Relaxed structures: Ni2Si

In Ni2Si, every Ni atom was replaced by Co, Ru or Pt. Each began in the structure of Ni2Si, and the atoms and the lattice relaxed within its symmetry.

Ru2Si (P63/mmc), unstable to distortion according to a learned potential, relaxed in PBEsol (Quantum ESPRESSO):
{"group": "P6_3/mmc", "cell": {"a": 4.134, "c": 5.269}, "sites": [["Ru", "2a", 0, 0, 0], ["Ru", "2c", "1/3", "2/3", 0.25], ["Si", "2d", "1/3", "2/3", 0.75]]}

Pt2Si (P63/mmc), unstable to distortion according to a learned potential, relaxed in PBEsol (Quantum ESPRESSO):
{"group": "P6_3/mmc", "cell": {"a": 4.058, "c": 6.124}, "sites": [["Pt", "2a", 0, 0, 0], ["Pt", "2c", "1/3", "2/3", 0.25], ["Si", "2d", "1/3", "2/3", 0.75]]}

Pt2Si (P63/mmc), held on the lattice of Ni2Si, relaxed in PBEsol (Quantum ESPRESSO):
{"group": "P6_3/mmc", "cell": {"a": 3.87, "c": 4.913}, "sites": [["Pt", "2a", 0, 0, 0], ["Pt", "2c", "1/3", "2/3", 0.25], ["Si", "2d", "1/3", "2/3", 0.75]]}
